Ba3As6N8O6 (P-3)

Ba3As6N8O6 was built from Ba3P6N8O6 (P-3) by replacing P by As.

Method
The geometry is from PBEsol (Quantum ESPRESSO, 90 Ry cutoff) under symmetry constraints. Values from the machine-learned potential MACE-MPA-0 follow a separate relaxation.

Computing times, on virtual CPUs of a shared server
Method | k-points | One run
PBEsol (Quantum ESPRESSO) | 5×5×5 | 7.2 min on 16 CPUs
MACE-MPA-0 | n/a | under 1 s on 1 CPU
One run is the wall time to compute the 23-atom cell from scratch, at fixed geometry with those k-points, plus any analysis of its bands, orbitals and charges, which differs between methods.

Structure
Trigonal, P-3 (No. 147), with a = 7.763 Å, c = 6.497 Å
N 2d (1/3, 2/3, 0.075), 6g (0.3307, 0.2985, 0.124)
O 6g (0.0630, 0.3635, 0.346)
As 6g (0.1679, 0.3950, 0.111)
Ba 2d (2/3, 1/3, 0.388), 1b (0, 0, 1/2)

As has 3 N at 1.76 to 1.86 and 1 O at 1.69 Å.

Properties
Band gap (eV): PBEsol gives 2.85
Formation energy (eV/atom): PBEsol gives −0.884, MACE-MPA-0 gives −0.840
Volume per atom (Å³): PBEsol gives 14.74, MACE-MPA-0 gives 15.22
Bulk modulus (GPa): MACE-MPA-0 gives 60

In PBEsol the gap is nearly direct; the valence edge is mainly N p.

Stability
At 0 K, MACE-MPA-0 finds it unstable, with imaginary vibration at the zone centre (down to 36i cm⁻¹).